Relaxed structures: In3AlP4

Biaxial strain was applied to In3AlP4 in the (0001) plane. Positive strain is tensile. Indices refer to the conventional cell of the ordered crystal (R3m). On the cubic axes of the simpler crystal in which Al and In aren't told apart, (0001) is of the type {111}. The atoms and the rest of the lattice relaxed, so that the only stress is the imposed one.

In3AlP4 (R3m), relaxed in PBEsol (VASP):
{"group": "R3m", "cell": {"a": 4.084, "c": 40.038}, "sites": [["Al", "3a", 0, 0, 0.2499], ["In", "3a", 0, 0, 0.5025], ["In", "3a", 0, 0, 0.7501], ["In", "3a", 0, 0, 0.9978], ["P", "3a", 0, 0, 0.0611], ["P", "3a", 0, 0, 0.3088], ["P", "3a", 0, 0, 0.5663], ["P", "3a", 0, 0, 0.8134]]}

In3AlP4 (R3m), -2% biaxial strain in the (0001) plane, relaxed in PBEsol (VASP):
{"group": "R3m", "cell": {"a": 4.002, "c": 40.529}, "sites": [["Al", "3a", 0, 0, 0.7498], ["In", "3a", 0, 0, 0.0017], ["In", "3a", 0, 0, 0.2494], ["In", "3a", 0, 0, 0.497], ["P", "3a", 0, 0, 0.187], ["P", "3a", 0, 0, 0.4341], ["P", "3a", 0, 0, 0.6917], ["P", "3a", 0, 0, 0.9394]]}

In3AlP4 (R3m), -1% biaxial strain in the (0001) plane, relaxed in PBEsol (VASP):
{"group": "R3m", "cell": {"a": 4.043, "c": 40.28}, "sites": [["Al", "3a", 0, 0, 0.7499], ["In", "3a", 0, 0, 0.002], ["In", "3a", 0, 0, 0.2497], ["In", "3a", 0, 0, 0.4972], ["P", "3a", 0, 0, 0.1868], ["P", "3a", 0, 0, 0.4339], ["P", "3a", 0, 0, 0.6914], ["P", "3a", 0, 0, 0.9391]]}

In3AlP4 (R3m), +1% biaxial strain in the (0001) plane, relaxed in PBEsol (VASP):
{"group": "R3m", "cell": {"a": 4.124, "c": 39.806}, "sites": [["Al", "3a", 0, 0, 0.7502], ["In", "3a", 0, 0, 0.0024], ["In", "3a", 0, 0, 0.2502], ["In", "3a", 0, 0, 0.4978], ["P", "3a", 0, 0, 0.1864], ["P", "3a", 0, 0, 0.4335], ["P", "3a", 0, 0, 0.6909], ["P", "3a", 0, 0, 0.9387]]}

In3AlP4 (R3m), +2% biaxial strain in the (0001) plane, relaxed in PBEsol (VASP):
{"group": "R3m", "cell": {"a": 4.165, "c": 39.581}, "sites": [["Al", "3a", 0, 0, 0.2497], ["In", "3a", 0, 0, 0.502], ["In", "3a", 0, 0, 0.7496], ["In", "3a", 0, 0, 0.9973], ["P", "3a", 0, 0, 0.0616], ["P", "3a", 0, 0, 0.3093], ["P", "3a", 0, 0, 0.5667], ["P", "3a", 0, 0, 0.8138]]}

In3AlP4 (R3m), +2% biaxial strain in the (0001) plane, other dimensions held, relaxed in PBEsol (VASP):
{"group": "R3m", "cell": {"a": 4.165, "c": 40.038}, "sites": [["Al", "3a", 0, 0, 0.2499], ["In", "3a", 0, 0, 0.5021], ["In", "3a", 0, 0, 0.7497], ["In", "3a", 0, 0, 0.9975], ["P", "3a", 0, 0, 0.0614], ["P", "3a", 0, 0, 0.3092], ["P", "3a", 0, 0, 0.5665], ["P", "3a", 0, 0, 0.8137]]}
